Relaxed structures: PbS

Films of PbS with (110) faces were cut to different thicknesses. Each has the bulk's composition, and bare surfaces. The in-plane lattice was held at the bulk's, and all atoms relaxed.

The (110) surface of PbS (Fm-3m), 6.3 Å film, relaxed in r2SCAN (VASP):
6
Lattice="5.9747 0 0 0 4.2247 0 0 0 17.1723" pbc="T T F"
S 0 2.112 6.587
Pb 2.987 2.112 6.603
Pb 0 0 8.586
S 2.987 0 8.586
S 0 2.112 10.586
Pb 2.987 2.112 10.569

The (110) surface of PbS (Fm-3m), 6.3 Å film, relaxed in PBEsol (Quantum ESPRESSO):
6
Lattice="5.8976 0 0 0 4.1702 0 0 0 17.1723" pbc="T T F"
S 0 2.085 6.612
Pb 2.949 2.085 6.607
Pb 0 0 8.586
S 2.949 0 8.586
S 0 2.085 10.561
Pb 2.949 2.085 10.565

The (110) surface of PbS (Fm-3m), 8.3 Å film, relaxed in r2SCAN (VASP):
8
Lattice="5.9747 0 0 0 4.2247 0 0 0 19.2584" pbc="T T F"
Pb 2.987 2.112 6.384
S 0 2.112 6.656
S 2.987 0 8.117
Pb 0 0 8.402
Pb 2.987 2.112 10.857
S 0 2.112 11.142
S 2.987 0 12.602
Pb 0 0 12.875

The (110) surface of PbS (Fm-3m), 8.3 Å film, relaxed in PBEsol (Quantum ESPRESSO):
8
Lattice="5.8976 0 0 0 4.1702 0 0 0 19.2584" pbc="T T F"
Pb 2.949 2.085 6.486
S 0 2.085 6.692
S 2.949 0 8.232
Pb 0 0 8.453
Pb 2.949 2.085 10.806
S 0 2.085 11.027
S 2.949 0 12.566
Pb 0 0 12.772

The (110) surface of PbS (Fm-3m), 10.4 Å film, relaxed in r2SCAN (VASP):
10
Lattice="5.9747 0 0 0 4.2247 0 0 0 21.3446" pbc="T T F"
S 0 2.112 6.558
Pb 2.987 2.112 6.571
Pb 0 0 8.444
S 2.987 0 8.44
S 0 2.112 10.672
Pb 2.987 2.112 10.672
Pb 0 0 12.901
S 2.987 0 12.905
S 0 2.112 14.787
Pb 2.987 2.112 14.774

The (110) surface of PbS (Fm-3m), 12.5 Å film, relaxed in r2SCAN (VASP):
12
Lattice="5.9747 0 0 0 4.2247 0 0 0 23.4307" pbc="T T F"
Pb 2.987 2.112 6.326
S 0 2.112 6.526
S 2.987 0 8.079
Pb 0 0 8.294
Pb 2.987 2.112 10.709
S 0 2.112 10.914
S 2.987 0 12.516
Pb 0 0 12.722
Pb 2.987 2.112 15.137
S 0 2.112 15.352
S 2.987 0 16.904
Pb 0 0 17.105

The (110) surface of PbS (Fm-3m), 12.5 Å film, relaxed in PBEsol (Quantum ESPRESSO):
12
Lattice="5.8976 0 0 0 4.1702 0 0 0 23.4307" pbc="T T F"
Pb 2.949 2.085 6.507
S 0 2.085 6.61
S 2.949 0 8.28
Pb 0 0 8.399
Pb 2.949 2.085 10.737
S 0 2.085 10.855
S 2.949 0 12.576
Pb 0 0 12.693
Pb 2.949 2.085 15.032
S 0 2.085 15.151
S 2.949 0 16.821
Pb 0 0 16.924
